Relaxed structures: InN

Shear strain was applied to InN between [110] and [001]. The strain is the decrease of the right angle between them, in hundredths of a radian. Only the atoms relaxed in the strained cells.

InN (F-43m), relaxed in rVV10 (VASP):
{"group": "F-43m", "cell": {"a": 5.078}, "sites": [["In", "4a", 0, 0, 0], ["N", "4c", 0.25, 0.25, 0.25]]}

InN (F-43m), relaxed in MS-PBEl (VASP):
{"group": "F-43m", "cell": {"a": 5.034}, "sites": [["In", "4a", 0, 0, 0], ["N", "4c", 0.25, 0.25, 0.25]]}

InN (F-43m), relaxed in r2SCAN+D3(BJ) (GPAW):
{"group": "F-43m", "cell": {"a": 4.981}, "sites": [["In", "4a", 0, 0, 0], ["N", "4c", 0.25, 0.25, 0.25]]}

InN (F-43m), relaxed in HSE06 (our DFT code):
{"group": "F-43m", "cell": {"a": 4.982}, "sites": [["In", "4a", 0, 0, 0], ["N", "4d", 0.25, 0.25, 0.75]]}

InN (F-43m), relaxed in HSEsol (VASP):
{"group": "F-43m", "cell": {"a": 4.946}, "sites": [["In", "4a", 0, 0, 0], ["N", "4c", 0.25, 0.25, 0.25]]}

InN (F-43m), relaxed in PBEsol+D3(BJ) (SIESTA):
{"group": "F-43m", "cell": {"a": 4.993}, "sites": [["In", "4a", 0, 0, 0], ["N", "4d", 0.25, 0.25, 0.75]]}

InN (F-43m), +2.25% shear strain between [110] and [001], relaxed in r2SCAN (our DFT code):
{"group": "Cm", "cell": {"a": 6.058, "b": 3.535, "c": 3.535, "beta": 124.4}, "sites": [["In", "2a", 0.0001, 0, 0.997], ["N", "2a", 0.2499, 0.5, 0.253]]}

InN (F-43m), +2.25% shear strain between [110] and [001], relaxed in PBEsol (our DFT code):
{"group": "Cm", "cell": {"a": 6.043, "b": 3.526, "c": 3.526, "beta": 124.4}, "sites": [["In", "2a", 0.0001, 0, 0.9969], ["N", "2a", 0.2499, 0.5, 0.2531]]}

InN (F-43m), +2.25% shear strain between [110] and [001], relaxed in rVV10 (VASP):
{"group": "Cm", "cell": {"a": 6.153, "b": 3.591, "c": 3.591, "beta": 124.4}, "sites": [["In", "2a", 0.0001, 0, 0.9971], ["N", "2a", 0.2499, 0.5, 0.2529]]}

InN (F-43m), +2.25% shear strain between [110] and [001], relaxed in MS-PBEl (VASP):
{"group": "Cm", "cell": {"a": 6.1, "b": 3.56, "c": 3.56, "beta": 124.4}, "sites": [["In", "2a", 0, 0, 0.0034], ["N", "2a", 0.25, 0, 0.7466]]}

InN (F-43m), +2.25% shear strain between [110] and [001], relaxed in r2SCAN+D3(BJ) (GPAW):
{"group": "Cm", "cell": {"a": 6.036, "b": 3.522, "c": 3.523, "beta": 124.4}, "sites": [["In", "2a", 0.0001, 0, 0.9969], ["N", "2a", 0.2499, 0.5, 0.2531]]}

InN (F-43m), +2.25% shear strain between [110] and [001], relaxed in HSE06 (our DFT code):
{"group": "Cm", "cell": {"a": 6.033, "b": 3.521, "c": 3.521, "beta": 124.4}, "sites": [["In", "2a", 0, 0, 0.9972], ["N", "2a", 0.25, 0.5, 0.2528]]}

InN (F-43m), +2.25% shear strain between [110] and [001], relaxed in HSEsol (VASP):
{"group": "Cm", "cell": {"a": 5.991, "b": 3.496, "c": 3.496, "beta": 124.4}, "sites": [["In", "2a", 0.5, 0.5, 0.003], ["N", "2a", 0.25, 0, 0.747]]}

InN (F-43m), +2.25% shear strain between [110] and [001], relaxed in PBEsol+D3(BJ) (SIESTA):
{"group": "Cm", "cell": {"a": 6.051, "b": 3.531, "c": 3.531, "beta": 124.4}, "sites": [["In", "2a", 0.0001, 0, 0.9968], ["N", "2a", 0.2499, 0.5, 0.2532]]}

InN (F-43m), +4.5% shear strain between [110] and [001], relaxed in r2SCAN (our DFT code):
{"group": "Cm", "cell": {"a": 5.993, "b": 3.535, "c": 3.536, "beta": 123.54}, "sites": [["In", "2a", 0.0002, 0, 0.9941], ["N", "2a", 0.2498, 0.5, 0.2559]]}

InN (F-43m), +4.5% shear strain between [110] and [001], relaxed in PBEsol (our DFT code):
{"group": "Cm", "cell": {"a": 5.978, "b": 3.526, "c": 3.527, "beta": 123.54}, "sites": [["In", "2a", 0.0002, 0, 0.994], ["N", "2a", 0.2498, 0.5, 0.256]]}

InN (F-43m), +4.5% shear strain between [110] and [001], relaxed in rVV10 (VASP):
{"group": "Cm", "cell": {"a": 6.087, "b": 3.591, "c": 3.591, "beta": 123.54}, "sites": [["In", "2a", 0.0002, 0, 0.9944], ["N", "2a", 0.2498, 0.5, 0.2556]]}

InN (F-43m), +4.5% shear strain between [110] and [001], relaxed in MS-PBEl (VASP):
{"group": "Cm", "cell": {"a": 6.035, "b": 3.56, "c": 3.561, "beta": 123.54}, "sites": [["In", "2a", 0.4999, 0.5, 0.006], ["N", "2a", 0.2501, 0, 0.744]]}

InN (F-43m), +4.5% shear strain between [110] and [001], relaxed in r2SCAN+D3(BJ) (GPAW):
{"group": "Cm", "cell": {"a": 5.972, "b": 3.522, "c": 3.523, "beta": 123.54}, "sites": [["In", "2a", 0.0002, 0, 0.9939], ["N", "2a", 0.2498, 0.5, 0.2561]]}

InN (F-43m), +4.5% shear strain between [110] and [001], relaxed in HSE06 (our DFT code):
{"group": "Cm", "cell": {"a": 5.969, "b": 3.521, "c": 3.522, "beta": 123.54}, "sites": [["In", "2a", 0.0002, 0, 0.9944], ["N", "2a", 0.2498, 0.5, 0.2556]]}

InN (F-43m), +4.5% shear strain between [110] and [001], relaxed in HSEsol (VASP):
{"group": "Cm", "cell": {"a": 5.927, "b": 3.496, "c": 3.497, "beta": 123.54}, "sites": [["In", "2a", 0.4998, 0.5, 0.006], ["N", "2a", 0.2502, 0, 0.744]]}

InN (F-43m), +4.5% shear strain between [110] and [001], relaxed in PBEsol+D3(BJ) (SIESTA):
{"group": "Cm", "cell": {"a": 5.986, "b": 3.531, "c": 3.532, "beta": 123.54}, "sites": [["In", "2a", 0.0002, 0, 0.9936], ["N", "2a", 0.2498, 0.5, 0.2564]]}

InN (F-43m), +6.75% shear strain between [110] and [001], relaxed in r2SCAN (our DFT code):
{"group": "Cm", "cell": {"a": 5.928, "b": 3.535, "c": 3.537, "beta": 122.67}, "sites": [["In", "2a", 0.0005, 0, 0.9914], ["N", "2a", 0.2495, 0.5, 0.2586]]}

InN (F-43m), +6.75% shear strain between [110] and [001], relaxed in PBEsol (our DFT code):
{"group": "Cm", "cell": {"a": 5.913, "b": 3.526, "c": 3.528, "beta": 122.67}, "sites": [["In", "2a", 0.0005, 0, 0.9912], ["N", "2a", 0.2495, 0.5, 0.2588]]}

InN (F-43m), +6.75% shear strain between [110] and [001], relaxed in rVV10 (VASP):
{"group": "Cm", "cell": {"a": 6.021, "b": 3.591, "c": 3.593, "beta": 122.67}, "sites": [["In", "2a", 0.0005, 0, 0.9918], ["N", "2a", 0.2495, 0.5, 0.2582]]}

InN (F-43m), +6.75% shear strain between [110] and [001], relaxed in MS-PBEl (VASP):
{"group": "Cm", "cell": {"a": 5.97, "b": 3.56, "c": 3.562, "beta": 122.67}, "sites": [["In", "2a", 0.4995, 0.5, 0.0085], ["N", "2a", 0.2505, 0, 0.7415]]}

InN (F-43m), +6.75% shear strain between [110] and [001], relaxed in r2SCAN+D3(BJ) (GPAW):
{"group": "Cm", "cell": {"a": 5.907, "b": 3.522, "c": 3.524, "beta": 122.67}, "sites": [["In", "2a", 0.0005, 0, 0.9911], ["N", "2a", 0.2495, 0.5, 0.2589]]}

InN (F-43m), +6.75% shear strain between [110] and [001], relaxed in HSE06 (our DFT code):
{"group": "Cm", "cell": {"a": 5.904, "b": 3.521, "c": 3.523, "beta": 122.67}, "sites": [["In", "2a", 0.0005, 0, 0.9917], ["N", "2a", 0.2495, 0.5, 0.2583]]}

InN (F-43m), +6.75% shear strain between [110] and [001], relaxed in HSEsol (VASP):
{"group": "Cm", "cell": {"a": 5.863, "b": 3.496, "c": 3.498, "beta": 122.67}, "sites": [["In", "2a", 0.4995, 0.5, 0.0088], ["N", "2a", 0.2505, 0, 0.7412]]}

InN (F-43m), +6.75% shear strain between [110] and [001], relaxed in PBEsol+D3(BJ) (SIESTA):
{"group": "Cm", "cell": {"a": 5.921, "b": 3.531, "c": 3.533, "beta": 122.67}, "sites": [["In", "2a", 0.0005, 0, 0.9907], ["N", "2a", 0.2495, 0.5, 0.2593]]}
